Computed properties of Mn3Fe3Co2Ni4 (P2/m)

Mn3Fe3Co2Ni4 was built from Mn3Fe3Pt2Ni4 (P2/m; itself made from NiFe by substitution) by replacing Pt by Co.

Method
Structure relaxed by PBEsol in the program Quantum ESPRESSO. Also run on that structure: r2SCAN (VASP).

Computing times, on virtual CPUs of a shared Intel Xeon server
Method | k-points | One run
PBEsol (Quantum ESPRESSO) | 5×13×5 | 17 min on 16 CPUs
r2SCAN (VASP) | 5×13×5 | not given
PBEsol+DMFT (w2dynamics) | 12×6×4 | not given
One run is the wall time to compute the 12-atom cell from scratch, at fixed geometry with those k-points, plus any analysis of its bands, orbitals and charges, which differs between methods. DMFT's k-points and times are for primitive cells, which can have fewer atoms, and one run covers its bands and all the iterations of its loop.

The formation energy's elemental references include antiferromagnetic fcc Mn. The density of states is a broadened average over interpolated bands, and can be 20% or more from the value at the Fermi level itself. The spins were started parallel, and another order may lie lower.

Properties
Formation energy (eV/atom): PBEsol gives 0.037
Spin moment per atom (μB): PBEsol gives 2.05, r2SCAN gives 2.16
Volume per atom (Å³): PBEsol gives 11.31
Density of states within 0.4 eV of E_F (states/eV per atom): PBEsol gives 0.86, r2SCAN gives 0.48

It has no band gap in PBEsol, and the states at the Fermi level are mainly Ni d, Fe d and Mn d. The machine-learned potential SevenNet-l3i5 has no result, as it relaxes the crystal to another structure. Dynamical mean-field theory (PBEsol+DMFT in w2dynamics; U = 7.3 eV and J = 0.88 eV on Co d; U = 6.6 eV and J = 0.82 eV on Fe d; U = 6 eV and J = 0.76 eV on Mn d; U = 8.5 eV and J = 0.93 eV on Ni d) describes the paramagnet at 600 K. Such results depend on U and J. The paramagnet is a bad metal, in which d electrons of Mn and Fe scatter too strongly to form quasiparticles, so it has no mass enhancement. It has unscreened d moments of up to 3.4 μB.

Stability
In PBEsol it is unstable against its elements.

Structure
data_Mn3Fe3Co2Ni4
_symmetry_space_group_name_H-M 'P2/m'
_symmetry_Int_Tables_number 10
_cell_length_a 6.633
_cell_length_b 2.729
_cell_length_c 8.191
_cell_angle_alpha 90
_cell_angle_beta 113.78
_cell_angle_gamma 90
loop_
_atom_site_label
_atom_site_fract_x
_atom_site_fract_y
_atom_site_fract_z
Mn1 0.6703 0 0.1521
Mn2 0 0 0.5
Fe1 0 0 0
Fe2 0.3401 0 0.353
Ni1 0.3273 0.5 0.1018
Ni2 0.3298 0.5 0.6004
Co1 0.0085 0.5 0.2484